Relaxed structures: CoCuAl2

The outermost plane of Al on both faces of a (110) film of CoCuAl2 was replaced by Ni, In or Sn. The film has 20 atoms in its cell. They relaxed, at the in-plane lattice that an earlier step gave it.

A (110) film of CoCuAl2, about 10 Å thick, spin-polarized, relaxed in PBEsol:
20
Lattice="5.9063 0 0 0 4.0415 0 0 0 21.083" pbc="T T F"
Al 1.575 0 6.416
Al 4.331 0 6.416
Cu 0 2.021 6.515
Co 2.953 2.021 6.596
Cu 0 0 8.519
Al 1.568 2.021 8.504
Al 4.338 2.021 8.504
Co 2.953 0 8.564
Al 1.566 0 10.542
Al 4.34 0 10.542
Cu 0 2.021 10.542
Co 2.953 2.021 10.542
Co 2.953 0 12.519
Cu 0 0 12.564
Al 1.568 2.021 12.58
Al 4.338 2.021 12.58
Co 2.953 2.021 14.487
Cu 0 2.021 14.568
Al 1.575 0 14.667
Al 4.331 0 14.667

A (110) film of CoCuAl2, about 10 Å thick, with Ni for the outermost Al, spin-polarized, relaxed in PBEsol:
20
Lattice="5.9063 0 0 0 4.0415 0 0 0 21.2525" pbc="T T F"
Ni 1.61 0 6.745
Ni 4.296 0 6.745
Cu 0 2.021 6.663
Co 2.953 2.021 6.677
Cu 0 0 8.592
Al 1.557 2.021 8.575
Al 4.35 2.021 8.575
Co 2.953 0 8.689
Al 1.545 0 10.626
Al 4.362 0 10.626
Cu 0 2.021 10.626
Co 2.953 2.021 10.626
Co 2.953 0 12.563
Cu 0 0 12.661
Al 1.557 2.021 12.677
Al 4.35 2.021 12.677
Ni 1.61 0 14.507
Ni 4.296 0 14.507
Cu 0 2.021 14.59
Co 2.953 2.021 14.576

A (110) film of CoCuAl2, about 10 Å thick, with In for the outermost Al, relaxed in PBEsol:
20
Lattice="5.9063 0 0 0 4.0415 0 0 0 21.2525" pbc="T T F"
In 1.516 0 6.071
In 4.39 0 6.071
Cu 0 2.021 6.658
Co 2.953 2.021 6.704
Cu 0 0 8.612
Al 1.577 2.021 8.601
Al 4.329 2.021 8.601
Co 2.953 0 8.659
Al 1.571 0 10.626
Al 4.335 0 10.626
Cu 0 2.021 10.626
Co 2.953 2.021 10.626
Cu 0 0 12.64
Co 2.953 0 12.594
Al 1.577 2.021 12.652
Al 4.329 2.021 12.652
Co 2.953 2.021 14.548
Cu 0 2.021 14.595
In 1.516 0 15.181
In 4.39 0 15.181

A (110) film of CoCuAl2, about 10 Å thick, with Sn for the outermost Al, relaxed in PBEsol:
20
Lattice="5.9063 0 0 0 4.0415 0 0 0 21.2525" pbc="T T F"
Sn 1.522 0 6.088
Sn 4.385 0 6.088
Cu 0 2.021 6.709
Co 2.953 2.021 6.713
Cu 0 0 8.599
Co 2.953 0 8.598
Al 1.572 2.021 8.627
Al 4.335 2.021 8.627
Al 1.575 0 10.626
Al 4.331 0 10.626
Cu 0 2.021 10.626
Co 2.953 2.021 10.626
Al 1.572 2.021 12.626
Al 4.335 2.021 12.626
Cu 0 0 12.653
Co 2.953 0 12.654
Cu 0 2.021 14.544
Co 2.953 2.021 14.54
Sn 1.522 0 15.164
Sn 4.385 0 15.164
